Magnetic moments of Mn2Bi2Pb4O13 (Imm2)

The starting structure is that of Pb4Sn2Sb2O13 (Imm2), with Sn replaced by Mn, and Sb replaced by Bi.

Method
VASP relaxed the atoms and the lattice in PBE+U, with PBE PAW potentials (O, Mn_pv, Pb_d, Bi), a 520 eV cutoff, Gaussian smearing of 0.05 eV, U = 3.9 eV on Mn d and 4×4×4 k-points along the computed cell's own vectors. r2SCAN was run once at that geometry, with no U, from the same starting spins. The spins are collinear and spin–orbit coupling is left out, so no moment has an orbital part. An atom's moment is the part within a sphere round it, so the atoms' moments needn't add up to the cell's. In a test, such moments on V to Ni lay typically 0.2 to 0.4 μB from measured ordered moments. In a test, a search of spin orders like the one below ended with antiparallel spins for three in four known antiferromagnets, and with parallel ones for seven in eight ferromagnets.

Computing times, on virtual CPUs of a shared server
Method | k-points | Work | Runs | Total CPU time
PBE+U (VASP) | 4×4×4 | 1 cell of 21 atoms, relaxed | 4 | 85 min
r2SCAN (VASP) | 4×4×4 | 1 cell of 21 atoms, fixed geometry | 1 | 59 min
A total includes any relaxation, mostly from another method's geometry, and further runs for band edges, spin states, other properties or references, whose cells and meshes can differ.

The PBE+U formation energy is against the pure elements, each relaxed by the same method but with no U on Mn. It includes the fitted corrections of Wang et al. (2021) that the Materials Project uses: −0.687 eV for each O and −1.668 eV for each Mn. In a test on known compounds, such values lay typically 0.05 eV per atom from measured enthalpies, and over 0.18 in one case of ten. It doesn't show whether the crystal is stable against other compounds.

Results
Property | Method and value
Net spin moment of the 21-atom cell | PBE+U gives 6.00 μB, r2SCAN gives 6.00 μB
Formation energy | PBE+U gives −1.535 eV/atom
Volume | PBE+U gives 14.58 Å³ per atom

In PBE+U the state given has parallel spins, and a gap at the computed k-points. Its spins started with sizes of 5 μB on Mn. The crystal was first relaxed from a start with parallel spins, and one other pattern of signs was then tried at that geometry. The first state is the one given. The other had antiparallel spins that cancel, and lay 30 meV per atom of Mn above it. An order that wasn't tried may lie lower. The relaxation kept the symmetry of the atoms and their starting spins. Any distortions of under 0.02 Å were then averaged out.

Structure
The crystal is orthorhombic, Imm2 (No. 44), with a = 7.527 Å, b = 7.653 Å, c = 10.631 Å. These and the sites are of the conventional cell, and the computed one has 21 atoms.

Element | Site | Position | Spin moment in PBE+U (μB) | Spin moment in r2SCAN (μB)
O | 2a | 0, 0, 0.1889 | −0.10 | 0.00
O | 2a | 0, 0, 0.5912 | 0.00 | 0.01
O | 8e | 0.2141, 0.1900, 0.3712 | −0.04 | −0.01
O | 2b | 1/2, 0, 0.3037 | −0.11 | 0.02
O | 2b | 0, 1/2, 0.4092 | 0.00 | 0.01
O | 8e | 0.2899, 0.1860, 0.1260 | −0.06 | −0.02
O | 2a | 0, 0, 0.8839 | −0.01 | 0.00
Mn | 4c | 0.2534, 0, 0.2476 | 3.23 | 2.92
Pb | 4c | 0.2478, 0, 0.7516 | 0.01 | 0.01
Pb | 4d | 0, 0.2509, 0.0079 | 0.01 | 0.01
Bi | 4d | 0, 0.2493, 0.4976 | 0.01 | 0.01